Magnetic moments of Ba2CaCr10Cd (Immm)

The starting structure is that of Ba3Hg10Cd (Immm), with Hg replaced by Cr, and the Ba on one of its sites replaced by Ca.

VASP relaxed the atoms and the lattice in PBE, with PBE PAW potentials (Ca_pv, Cr_pv, Cd, Ba_sv_GW), a 520 eV cutoff, Gaussian smearing of 0.1 eV and 7×3×2 k-points along the computed cell's own vectors. The spins are collinear and spin–orbit coupling is left out, so no moment has an orbital part. An atom's moment is the part within a sphere round it, so the atoms' moments needn't add up to the cell's. In a test, such moments on V to Ni lay typically 0.2 to 0.4 μB from measured ordered moments. In a test, a search of spin orders like the one below ended with antiparallel spins for three in four known antiferromagnets, and with parallel ones for seven in eight ferromagnets.

Computing times, on virtual CPUs of a shared Intel Xeon server
Method | k-points | Work | Runs | Total CPU time
PBE (VASP) | 7×3×2 | 1 cell of 28 atoms, relaxed | 17 | 56 h
A total includes any relaxation, mostly from another method's geometry, and further runs for band edges, spin states, other properties or references, whose cells and meshes can differ.

A machine-learned potential finds that the relaxed structure, once disturbed, distorts and gains about 23 meV per atom or more. The atoms moved far, or the cell changed much in shape, as it relaxed. So its bonds may not be those of the starting structure. The PBE formation energy is against the pure elements, each relaxed by the same method, and has no fitted corrections. In a test on known compounds, such values lay typically 0.05 eV per atom from measured enthalpies, and over 0.18 in one case of ten.

The crystal is orthorhombic (Immm). Its 28-atom cell in JSON:
{"lattice_angstrom": [[4.0049, 0.0, 0.0], [0.0, 11.1865, 0.0], [0.0, 0.0, 13.3478]], "species": ["Ca", "Ca", "Cr", "Cr", "Cr", "Cr", "Cr", "Cr", "Cr", "Cr", "Cr", "Cr", "Cr", "Cr", "Cr", "Cr", "Cr", "Cr", "Cr", "Cr", "Cr", "Cr", "Cd", "Cd", "Ba", "Ba", "Ba", "Ba"], "fractional": [[0.0, 0.0, 0.0], [0.5, 0.5, 0.5], [0.5, 0.7671, 0.3885], [0.5, 0.2329, 0.6115], [0.5, 0.7671, 0.6115], [0.5, 0.2329, 0.3885], [0.5, 0.8098, 0.1899], [0.5, 0.1902, 0.8101], [0.5, 0.8098, 0.8101], [0.5, 0.1902, 0.1899], [0.0, 0.2027, 0.5], [0.0, 0.7973, 0.5], [0.0, 0.2671, 0.8885], [0.0, 0.7329, 0.1115], [0.0, 0.2671, 0.1115], [0.0, 0.7329, 0.8885], [0.0, 0.3098, 0.6899], [0.0, 0.6902, 0.3101], [0.0, 0.3098, 0.3101], [0.0, 0.6902, 0.6899], [0.5, 0.7027, 0.0], [0.5, 0.2973, 0.0], [0.5, 0.0, 0.5], [0.0, 0.5, 0.0], [0.0, 0.0, 0.7128], [0.0, 0.0, 0.2872], [0.5, 0.5, 0.2128], [0.5, 0.5, 0.7872]]}

Spin moments in μB, in the same order of atoms:
PBE: 0.00 0.00 −2.69 2.69 −2.69 2.69 3.01 −3.01 3.01 −3.01 −2.95 2.95 2.69 −2.69 2.69 −2.69 −3.01 3.01 −3.01 3.01 2.95 −2.95 0.00 0.00 0.00 0.00 0.00 0.00

Net spin moment of the 28-atom cell: PBE gives 0.00 μB
Formation energy: PBE gives 0.648 eV/atom
Volume: PBE gives 21.36 Å³ per atom

In PBE the state given has antiparallel spins that cancel, and no gap or one of under 0.1 eV. Its spins started with sizes of 3 μB on Cr. The cell was doubled to hold this order. The crystal was first relaxed from a start with parallel spins, and two other patterns of signs were then tried at that geometry. The lower lay 22 meV per atom of Cr below the first state, so it was relaxed in its turn and is the one given. The first had antiparallel spins that don't cancel, with a net moment of 16.56 μB for this cell. An order that wasn't tried may lie lower. The relaxation kept the symmetry of the atoms and their starting spins. Any distortions of under 0.02 Å were then averaged out.

As the formation energy is positive, the crystal is unstable against its elements in this method.